Relaxed structures: Ga5P3AsSb

One point defect at a time was put into Ga5P3AsSb: P vacancy (site 2 of 3); P vacancy (site 3 of 3); Ga vacancy (site 5 of 5). The perfect cell has 30 atoms. Its lattice was held, and the atoms relaxed.

Ga5P3AsSb (Cm), relaxed in PBEsol (VASP):
{"group": "Cm", "cell": {"a": 6.878, "b": 3.971, "c": 16.404, "beta": 98.03}, "sites": [["As", "2a", 0.4461, 0.5, 0.8387], ["Ga", "2a", 0.0957, 0.5, 0.7873], ["Ga", "2a", 0.1991, 0, 0.5975], ["Ga", "2a", 0.3026, 0.5, 0.4077], ["Ga", "2a", 0.4062, 0, 0.2182], ["Ga", "2a", 0.496, 0.5, 0.988], ["P", "2a", 0.0474, 0.5, 0.6425], ["P", "2a", 0.1507, 0, 0.4523], ["P", "2a", 0.2542, 0.5, 0.2623], ["Sb", "2a", 0.3519, 0, 0.0555]]}

A neutral P vacancy (site 2 of 3) in Ga5P3AsSb (Cm), 30-atom cell, spin-polarized, relaxed in r2SCAN (VASP):
29
Lattice="-5.9701 -3.4468 0 5.9701 -3.4468 0 1.99 1.1489 16.283" pbc="T T T"
Sb -0.007 -4.59 0.929
Sb -2.001 -1.155 0.893
Sb 1.991 -1.157 0.929
Ga 0.012 -4.563 3.624
Ga 2.025 -1.155 3.624
Ga -1.961 -1.132 3.586
P -3.975 -2.295 4.329
P 4.035 -2.308 4.388
P 0.019 -2.245 4.388
Ga -3.915 -2.26 6.706
Ga 4.092 -2.343 6.812
Ga 0.017 -2.179 6.812
P -1.962 -3.444 7.39
P 2.006 -3.424 7.39
Ga -0.07 -0.041 9.316
Ga -2.023 -3.461 9.734
Ga 1.961 -3.468 9.734
P -0.032 -4.667 10.374
P -1.991 -1.15 10.401
P 1.912 -1.141 10.374
Ga -0.016 -4.648 12.75
Ga -1.977 -1.142 12.771
Ga 1.937 -1.137 12.75
As -3.981 -2.299 13.632
As -0.015 -2.333 13.619
As 3.942 -2.293 13.619
Ga -3.979 -2.297 16.084
Ga -0.006 -2.316 16.067
Ga 3.961 -2.294 16.067

A neutral P vacancy (site 2 of 3) in Ga5P3AsSb (Cm), 30-atom cell, spin-polarized, relaxed in PBEsol (VASP) (doubtful):
29
Lattice="-5.9569 -3.4392 0 5.9569 -3.4392 0 1.9856 1.1464 16.243" pbc="T T T"
Sb -0.004 -4.574 0.935
Sb -1.996 -1.152 0.908
Sb 1.993 -1.155 0.935
Ga 0.001 -4.57 3.62
Ga 2 -1.153 3.62
Ga -1.99 -1.149 3.601
P -3.996 -2.307 4.364
P 0.001 -2.252 4.374
P 4.007 -2.312 4.374
Ga -4.029 -2.326 6.766
Ga 4.066 -2.344 6.783
Ga 0.003 -2.185 6.783
P -1.976 -3.441 7.364
P 1.989 -3.43 7.364
Ga -0.012 -0.007 9.262
Ga -1.989 -3.441 9.705
Ga 1.983 -3.441 9.705
P -0.002 -4.643 10.341
P -1.946 -1.124 10.347
P 1.935 -1.119 10.341
Ga -0.001 -4.634 12.712
Ga -1.956 -1.13 12.718
Ga 1.943 -1.123 12.712
As -3.955 -2.283 13.596
As -0.004 -2.323 13.577
As 3.943 -2.281 13.577
Ga -0.003 -2.304 16.023
Ga 3.96 -2.29 16.023
Ga -3.964 -2.289 16.051

A neutral P vacancy (site 3 of 3) in Ga5P3AsSb (Cm), 30-atom cell, relaxed in r2SCAN (VASP):
29
Lattice="-5.9701 -3.4468 0 5.9701 -3.4468 0 1.99 1.1489 16.283" pbc="T T T"
Sb -0.062 -4.628 0.907
Sb -2.049 -1.186 0.907
Sb 1.896 -1.203 1.149
Ga -0.112 -4.629 3.562
Ga -2.075 -1.229 3.562
Ga 1.676 -1.33 3.972
P 1.894 -5.759 4.267
P 3.92 -2.374 4.267
Ga 0.209 -2.177 6.311
Ga 2.079 -5.671 6.61
Ga 4.089 -2.258 6.61
P -1.833 -3.356 7.221
P 2.076 -3.378 7.324
P 0.103 0.04 7.324
Ga -1.907 -3.399 9.628
Ga 2.015 -3.404 9.692
Ga 0.049 0.001 9.692
P 0.041 -4.583 10.439
P 4.011 -4.566 10.439
P 2.051 -1.114 10.437
Ga 0.005 -4.59 12.815
Ga -1.983 -1.147 12.815
Ga 2.003 -1.142 12.819
As -3.973 -2.295 13.675
As -0.008 -2.303 13.681
As 3.986 -2.293 13.675
Ga -0.118 -2.366 16.143
Ga 3.909 -2.258 16.124
Ga 1.989 1.067 16.124

A neutral P vacancy (site 3 of 3) in Ga5P3AsSb (Cm), 30-atom cell, relaxed in PBEsol (VASP):
29
Lattice="-5.9569 -3.4392 0 5.9569 -3.4392 0 1.9856 1.1464 16.243" pbc="T T T"
Sb -0.028 -4.583 1.05
Sb -1.997 -1.172 1.05
Sb 1.933 -1.177 1.138
Ga -0.061 -4.334 3.804
Ga -1.798 -1.326 3.804
Ga 1.717 -1.301 3.958
P 1.935 -5.713 4.202
P 3.962 -2.346 4.202
Ga 0.086 -2.243 6.251
Ga 2.022 -5.699 6.542
Ga 4.018 -2.277 6.542
P -1.903 -3.391 7.205
P 2.005 -3.399 7.251
P 0.044 -0.004 7.251
Ga -1.942 -3.414 9.59
Ga 1.971 -3.414 9.619
Ga 0.015 -0.025 9.619
P 0.01 -4.597 10.376
P 3.966 -4.571 10.376
P 2.013 -1.13 10.386
Ga -0.003 -4.59 12.747
Ga 3.966 -4.586 12.747
Ga 1.99 -1.144 12.762
As 1.983 -5.727 13.628
As -0.012 -2.3 13.619
As 3.974 -2.298 13.628
Ga -0.046 -2.319 16.075
Ga 3.94 -2.282 16.075
Ga 1.98 1.114 16.075

A neutral Ga vacancy (site 5 of 5) in Ga5P3AsSb (Cm), 30-atom cell, spin-polarized, relaxed in r2SCAN (VASP):
29
Lattice="-5.9701 -3.4468 0 5.9701 -3.4468 0 1.99 1.1489 16.283" pbc="T T T"
Sb -1.964 -1.205 0.642
Sb 1.955 -1.099 0.642
Sb 0.01 -4.59 2.995
Ga -1.98 -1.154 3.289
Ga 1.991 -1.137 3.289
P -3.934 -2.313 4.181
P 0.009 -2.251 4.181
P 3.941 -2.32 4.168
Ga 1.981 -5.735 6.563
Ga 0.004 -2.31 6.563
Ga 3.986 -2.295 6.555
P -1.994 -3.445 7.285
P 1.995 -3.444 7.304
P 0 -0.004 7.285
Ga -1.994 -3.446 9.672
Ga 1.992 -3.445 9.696
Ga -0.001 -0.003 9.672
P -0.011 -4.602 10.405
P -1.981 -1.155 10.421
P 1.989 -1.138 10.421
Ga 0.011 -4.589 12.783
Ga 3.971 -4.586 12.806
Ga 1.994 -1.161 12.806
As 1.986 -5.724 13.651
As 0.016 -2.311 13.651
As 3.973 -2.302 13.659
Ga 1.923 -5.122 16.1
Ga 0.506 -2.668 16.1
Ga 3.504 -2.573 16.126

A neutral Ga vacancy (site 5 of 5) in Ga5P3AsSb (Cm), 30-atom cell, spin-polarized, relaxed in PBEsol (VASP):
29
Lattice="-5.9569 -3.4392 0 5.9569 -3.4392 0 1.9856 1.1464 16.243" pbc="T T T"
Sb -1.963 -1.191 0.637
Sb 1.958 -1.104 0.637
Sb 0.011 -4.579 2.935
Ga -1.975 -1.149 3.279
Ga 1.989 -1.136 3.279
P 3.936 -2.313 4.144
P -3.927 -2.306 4.154
P 0.011 -2.247 4.154
Ga 1.975 -5.721 6.534
Ga 0.004 -2.308 6.534
Ga 3.981 -2.287 6.527
P -1.99 -3.436 7.26
P 1.993 -3.435 7.279
P 0.001 -0.006 7.26
Ga -1.989 -3.439 9.644
Ga -0.002 -0.003 9.644
Ga 1.988 -3.438 9.67
P -0.012 -4.593 10.382
P -1.976 -1.153 10.396
P 1.984 -1.135 10.396
Ga 0.011 -4.579 12.76
Ga 3.956 -4.575 12.778
Ga 1.987 -1.165 12.778
As 1.98 -5.716 13.639
As 0.011 -2.306 13.639
As 3.962 -2.298 13.652
Ga 1.934 -5.099 16.089
Ga 0.522 -2.654 16.089
Ga 3.468 -2.584 16.12
